Computed properties of Y2PtN2 (I4/mmm)

The starting structure is a calculated one from the Alexandria database (agm002386686).

PBEsol: plane-wave DFT (our DFT code), gave the structure
MACE-MPA-0: machine-learned potential, relaxed for itself

Computing times, on virtual CPUs of a shared AMD EPYC server
Method | k-points | One run
PBEsol (our DFT code) | 11×11×11 | 26 s on 1 CPU
r2SCAN (our DFT code) | 11×11×11 | 40 s on 1 CPU
OFR2 (VASP) | 11×11×11 | not given
HSE06 (our DFT code) | 9×9×9 | 51 s on 6 CPUs
HISS+SOC (our DFT code) | 9×9×9 | 1.8 min on 16 CPUs
MACE-MPA-0 | n/a | under 1 s on 1 CPU
One run is the wall time to compute the 5-atom cell from scratch, at fixed geometry with those k-points, plus any analysis of its bands, orbitals and charges, which differs between methods.

The plasma energy is the unscreened one, from the bands' slopes on the Fermi surface, which was sampled on a fine grid of its own, and not on the k-mesh. It is not the plasmon's energy, which is shifted by transitions between bands. Among metals that have been measured, Drude fits to optical data mostly come within 10% of such values for simple and noble metals. They are up to about 40% lower for transition metals and their compounds, and lower still for strongly correlated ones. The mean over directions is a root mean square. Spin-orbit coupling can matter with Pt: in tests on metals with 5d elements, it lowered the plasma energy by 5% typically and 17% at most. The product ρλ of resistivity and mean free path follows from the Fermi surface alone, which was sampled on a fine grid of its own, and not on the k-mesh. It assumes one mean free path λ for all electrons, and gives neither ρ nor λ by itself. The smaller it is, the less resistivity a thin film's or wire's surfaces add. As a guide to real films it is rough: among metals that have been measured, fits to resistivity against thickness match it for some, and are larger for most, at times tenfold. The mean over directions is a harmonic one. Spin-orbit coupling can matter with Pt: in tests on W and Pt, it raised ρλ by 10 to 25%.

Method | Formation energy (eV/atom) | Volume per atom (Å³) | Drude plasma energy (mean over directions), in eV | Resistivity times mean free path, ρλ (mean over directions), in 10⁻¹⁶ Ω m²
PBEsol | −1.536 | 14.65 | 1.95 | 52.8
MACE-MPA-0 | −1.394 | 15.29 | n/a | n/a

It has no band gap in PBEsol. With a finer grid through the Fermi surface, PBEsol gives a Drude plasma energy (mean over directions) of 1.86 eV and a resistivity times mean free path, ρλ (mean over directions) of 57.2 × 10⁻¹⁶ Ω m².

At 0 K, PBEsol finds no imaginary vibration in a supercell of 320 atoms.

data_Y2PtN2
_symmetry_space_group_name_H-M 'I4/mmm'
_symmetry_Int_Tables_number 139
_cell_length_a 3.416
_cell_length_b 3.416
_cell_length_c 12.559
_cell_angle_alpha 90
_cell_angle_beta 90
_cell_angle_gamma 90
loop_
_atom_site_label
_atom_site_fract_x
_atom_site_fract_y
_atom_site_fract_z
N1 0 0 0.1648
Y1 0 0 0.3457
Pt1 0 0 0